Relaxed structures: Zn3S2Se

One point defect at a time was put into Zn3S2Se: S vacancy (site 1 of 4); Zn vacancy (site 6 of 6). The perfect cell has 24 atoms. Its lattice was held, and the atoms relaxed.

Zn3S2Se (Pm), relaxed in r2SCAN:
{"group": "Pm", "cell": {"a": 6.712, "b": 3.876, "c": 9.491, "beta": 90.05}, "sites": [["S", "1a", 0.6705, 0, 0.5884], ["S", "1a", 0.9984, 0, 0.2503], ["S", "1b", 0.1626, 0.5, 0.5794], ["S", "1b", 0.8365, 0.5, 0.9168], ["Se", "1a", 0.3303, 0, 0.9115], ["Se", "1b", 0.501, 0.5, 0.2534], ["Zn", "1a", 0.3321, 0, 0.6543], ["Zn", "1a", 0.6774, 0, 0.3429], ["Zn", "1a", 0.9906, 0, 0.0035], ["Zn", "1b", 0.1557, 0.5, 0.3333], ["Zn", "1b", 0.5099, 0.5, 0.9968], ["Zn", "1b", 0.835, 0.5, 0.6695]]}

Zn3S2Se (Pm), relaxed in PBEsol:
{"group": "Pm", "cell": {"a": 6.672, "b": 3.852, "c": 9.435, "beta": 90.05}, "sites": [["S", "1a", 0.6706, 0, 0.5887], ["S", "1a", 0.9983, 0, 0.2503], ["S", "1b", 0.1626, 0.5, 0.5794], ["S", "1b", 0.8369, 0.5, 0.9167], ["Se", "1a", 0.3301, 0, 0.9114], ["Se", "1b", 0.5008, 0.5, 0.2534], ["Zn", "1a", 0.332, 0, 0.6539], ["Zn", "1a", 0.6776, 0, 0.3432], ["Zn", "1a", 0.9903, 0, 0.0036], ["Zn", "1b", 0.1553, 0.5, 0.3333], ["Zn", "1b", 0.5103, 0.5, 0.9966], ["Zn", "1b", 0.8351, 0.5, 0.6694]]}

Zn3S2Se (Pm), relaxed in r2SCAN+rVV10:
{"group": "Pm", "cell": {"a": 6.685, "b": 3.86, "c": 9.453, "beta": 90.06}, "sites": [["S", "1a", 0.6706, 0, 0.5886], ["S", "1a", 0.9984, 0, 0.2502], ["S", "1b", 0.1626, 0.5, 0.5793], ["S", "1b", 0.8366, 0.5, 0.9168], ["Se", "1a", 0.3301, 0, 0.9114], ["Se", "1b", 0.501, 0.5, 0.2534], ["Zn", "1a", 0.332, 0, 0.6541], ["Zn", "1a", 0.6775, 0, 0.3431], ["Zn", "1a", 0.9905, 0, 0.0035], ["Zn", "1b", 0.1556, 0.5, 0.3332], ["Zn", "1b", 0.5099, 0.5, 0.9968], ["Zn", "1b", 0.8351, 0.5, 0.6696]]}

A neutral S vacancy (site 1 of 4) in Zn3S2Se (Pm), 24-atom cell, relaxed in r2SCAN:
23
Lattice="0 -7.7515 0 6.7125 -3.8758 -0.003 -0.0043 3.8758 9.4913" pbc="T T T"
Zn 3.365 -9.622 0.071
Zn 0.128 -7.752 0.052
Zn 3.365 -5.881 0.071
Se 4.701 -7.752 0.785
S 1.154 -5.79 0.763
Se 4.532 -3.876 0.837
S 1.154 -1.962 0.763
Zn 1.149 -5.846 3.12
Zn 1.149 -1.906 3.12
Zn 4.413 -7.752 3.251
Zn 4.472 -3.876 3.27
S 2.214 -3.876 3.898
S 5.627 -5.813 3.982
S 5.627 -1.939 3.982
S 2.164 0 4.054
Zn 5.52 -6.059 6.249
Zn 2.24 -3.876 6.212
Zn 5.52 -1.693 6.249
Zn 1.617 0 6.684
Se 3.305 -5.855 7.112
Se 3.305 -1.897 7.112
S 0.073 -3.876 7.151
Zn 0.28 0 8.978

A neutral S vacancy (site 1 of 4) in Zn3S2Se (Pm), 24-atom cell, relaxed in PBEsol:
23
Lattice="0 -7.7046 0 6.6724 -3.8523 -0.0028 -0.004 3.8523 9.4347" pbc="T T T"
Zn 0.125 -7.705 0.045
Zn 3.338 -9.565 0.067
Zn 3.338 -5.845 0.067
Se 4.671 -7.705 0.788
S 1.136 -5.747 0.751
Se 4.501 -3.852 0.832
S 1.136 -1.958 0.751
Zn 1.132 -5.803 3.099
Zn 1.132 -1.901 3.099
Zn 4.391 -7.705 3.254
Zn 4.446 -3.852 3.254
S 2.198 -3.852 3.874
S 5.594 -5.776 3.964
S 5.594 -1.929 3.964
S 2.141 0 4.034
Zn 5.523 -5.981 6.236
Zn 2.232 -3.852 6.181
Zn 5.523 -1.723 6.236
Zn 1.61 0 6.582
Se 3.285 -5.831 7.065
S 0.082 -3.852 7.114
Se 3.285 -1.873 7.065
Zn 0.262 0 8.923

A neutral S vacancy (site 1 of 4) in Zn3S2Se (Pm), 24-atom cell, relaxed in r2SCAN+rVV10:
23
Lattice="0 -7.7201 0 6.6848 -3.86 -0.0033 -0.0047 3.86 9.4528" pbc="T T T"
Zn 0.127 -7.72 0.05
Zn 3.345 -9.586 0.068
Zn 3.345 -5.854 0.068
Se 4.676 -7.72 0.788
S 1.138 -5.755 0.751
Se 4.512 -3.86 0.835
S 1.138 -1.965 0.751
Zn 1.135 -5.814 3.101
Zn 1.135 -1.906 3.101
Zn 4.4 -7.72 3.257
Zn 4.455 -3.86 3.26
S 2.203 -3.86 3.883
S 5.605 -5.787 3.977
S 5.605 -1.933 3.977
S 2.147 0 4.035
Zn 2.237 -3.86 6.194
Zn 5.532 -5.992 6.252
Zn 5.532 -1.728 6.252
Zn 1.606 0 6.601
Se 3.294 -5.84 7.079
S 0.08 -3.86 7.128
Se 3.294 -1.88 7.079
Zn 0.251 0 8.921

A neutral Zn vacancy (site 6 of 6) in Zn3S2Se (Pm), 24-atom cell, relaxed in r2SCAN:
23
Lattice="0 -7.7515 0 6.7125 -3.8758 -0.003 -0.0043 3.8758 9.4913" pbc="T T T"
Zn 3.309 -9.628 0.053
Zn 3.309 -5.875 0.053
S 1.1 -5.813 0.791
Se 4.487 -3.876 0.832
S 1.1 -1.939 0.791
Se 4.499 -7.752 0.997
Zn 1.079 -5.854 3.174
Zn 1.079 -1.898 3.174
Zn 4.536 -3.876 3.311
S 2.216 -3.876 3.883
S 2.199 0 3.899
S 5.613 -5.817 3.956
S 5.613 -1.935 3.956
Zn 5.678 -5.809 6.241
Zn 2.158 -3.876 6.199
Zn 5.678 -1.943 6.241
Zn 2.152 0 6.181
Se 3.359 -5.811 7.093
S 0.007 -3.876 7.1
Se 3.359 -1.941 7.093
S 0.004 0 7.13
Zn 0.062 -3.876 9.455
Zn 0 0 9.488

A neutral Zn vacancy (site 6 of 6) in Zn3S2Se (Pm), 24-atom cell, relaxed in PBEsol:
23
Lattice="0 -7.7046 0 6.6724 -3.8523 -0.0028 -0.004 3.8523 9.4347" pbc="T T T"
Zn 3.293 -9.555 0.057
Zn 3.293 -5.854 0.057
S 1.092 -5.777 0.788
Se 4.459 -3.852 0.828
S 1.092 -1.928 0.788
Se 4.478 -7.705 1.049
Zn 1.07 -5.826 3.16
Zn 1.07 -1.879 3.16
Zn 4.516 -3.852 3.297
S 5.566 -5.804 3.918
S 2.203 -3.852 3.852
S 5.566 -1.901 3.918
S 2.211 0 3.864
Zn 2.137 0 6.139
Zn 5.646 -5.774 6.194
Zn 2.144 -3.852 6.155
Zn 5.646 -1.931 6.194
Se 3.342 -5.775 7.054
S 0.006 -3.852 7.055
Se 3.342 -1.93 7.054
S 0.001 0 7.083
Zn 0.063 -3.852 9.396
Zn 6.664 -3.852 9.427

A neutral Zn vacancy (site 6 of 6) in Zn3S2Se (Pm), 24-atom cell, relaxed in r2SCAN+rVV10:
23
Lattice="0 -7.7201 0 6.6848 -3.86 -0.0033 -0.0047 3.86 9.4528" pbc="T T T"
Zn 3.299 -9.579 0.056
Zn 3.299 -5.861 0.056
S 1.095 -5.789 0.788
Se 4.468 -3.86 0.828
S 1.095 -1.931 0.788
Se 4.485 -7.72 1.031
Zn 1.073 -5.834 3.162
Zn 1.073 -1.886 3.162
Zn 4.519 -3.86 3.299
S 5.579 -5.81 3.93
S 2.206 -3.86 3.863
S 5.579 -1.91 3.93
S 2.21 0 3.876
Zn 5.653 -5.787 6.21
Zn 2.148 -3.86 6.171
Zn 5.653 -1.933 6.21
Zn 2.144 0 6.153
Se 3.346 -5.786 7.068
S 0.006 -3.86 7.071
Se 3.346 -1.934 7.068
S 0.001 0 7.097
Zn 0.062 -3.86 9.415
Zn 6.677 -3.86 9.445
